Relaxed structures: RbKAu2

Films of RbKAu2 with (010) faces were cut to different thicknesses. Each has the bulk's composition, and bare surfaces. Indices refer to the conventional cell of the ordered crystal (Amm2). The in-plane lattice was held at the bulk's, and all atoms relaxed.

RbKAu2 (Amm2), relaxed in PBEsol (VASP):
{"group": "Amm2", "cell": {"a": 4.781, "b": 4.686, "c": 11.869}, "sites": [["Au", "2a", 0, 0, 0.7055], ["Au", "2b", 0.5, 0, 0.5843], ["K", "2b", 0.5, 0, 0.2842], ["Rb", "2a", 0, 0, 0.9976]]}

The (010) surface of RbKAu2 (Amm2), 4.7 Å film, relaxed in r2SCAN (VASP):
8
Lattice="12.1439 0 0 0 4.8195 0 0 0 15.3325" pbc="T T F"
K 10.386 2.41 5.873
Rb 5.144 0 6.354
Au 8.514 0 6.931
Au 7.184 2.41 7.578
Au 1.112 2.41 7.755
Au 2.442 0 8.402
Rb 11.216 0 8.979
K 4.314 2.41 9.459

The (010) surface of RbKAu2 (Amm2), 4.7 Å film, relaxed in PBEsol (VASP):
8
Lattice="11.8689 0 0 0 4.7806 0 0 0 15.3325" pbc="T T F"
K 10.207 2.39 5.927
Rb 4.968 0 6.312
Au 8.296 0 6.933
Au 7.05 2.39 7.437
Au 1.116 2.39 7.895
Au 2.361 0 8.4
Rb 10.902 0 9.02
K 4.273 2.39 9.405

The (010) surface of RbKAu2 (Amm2), 7.0 Å film, relaxed in r2SCAN (VASP):
12
Lattice="12.1439 0 0 0 4.8195 0 0 0 17.665" pbc="T T F"
Au 2.384 0 6.539
Au 1.095 2.41 6.491
Rb 5.768 0 6.565
K 9.87 2.41 6.719
Rb 0.058 0 8.832
Au 8.591 0 8.832
K 3.307 2.41 8.832
Au 7.062 2.41 8.832
K 9.87 2.41 10.946
Au 2.384 0 11.126
Rb 5.768 0 11.1
Au 1.095 2.41 11.174

The (010) surface of RbKAu2 (Amm2), 7.0 Å film, relaxed in PBEsol (VASP):
12
Lattice="11.8689 0 0 0 4.7806 0 0 0 17.665" pbc="T T F"
Au 1.13 2.39 6.513
Au 2.281 0 6.552
Rb 5.646 0 6.566
K 9.626 2.39 6.711
Rb 0.014 0 8.832
Au 8.348 0 8.832
K 3.295 2.39 8.832
Au 6.934 2.39 8.832
K 9.626 2.39 10.954
Au 2.281 0 11.113
Rb 5.646 0 11.099
Au 1.13 2.39 11.152

The (010) surface of RbKAu2 (Amm2), 9.3 Å film, relaxed in r2SCAN (VASP):
16
Lattice="12.1439 0 0 0 4.8195 0 0 0 19.9975" pbc="T T F"
Rb 5.634 0 6.349
K 10.026 2.41 6.545
Au 1.06 2.41 6.872
Au 2.416 0 6.978
Au 7.069 2.41 8.346
Au 8.614 0 8.36
K 3.34 2.41 9.138
Rb 0.009 0 9.207
Rb 6.081 0 10.791
K 9.412 2.41 10.859
Au 2.542 0 11.638
Au 0.997 2.41 11.651
Au 8.488 0 13.02
Au 7.132 2.41 13.126
K 3.954 2.41 13.453
Rb 11.706 0 13.648

The (010) surface of RbKAu2 (Amm2), 9.3 Å film, relaxed in PBEsol (VASP):
16
Lattice="11.8689 0 0 0 4.7806 0 0 0 19.9975" pbc="T T F"
Rb 5.437 0 6.361
K 9.86 2.39 6.523
Au 1.183 2.39 6.782
Au 2.198 0 6.914
Au 6.984 2.39 8.301
Au 8.376 0 8.364
K 3.266 2.39 9.172
Rb 0 0 9.257
Rb 5.934 0 10.74
K 9.2 2.39 10.826
Au 2.442 0 11.634
Au 1.05 2.39 11.696
Au 8.132 0 13.083
Au 7.117 2.39 13.215
K 3.926 2.39 13.475
Rb 11.372 0 13.636
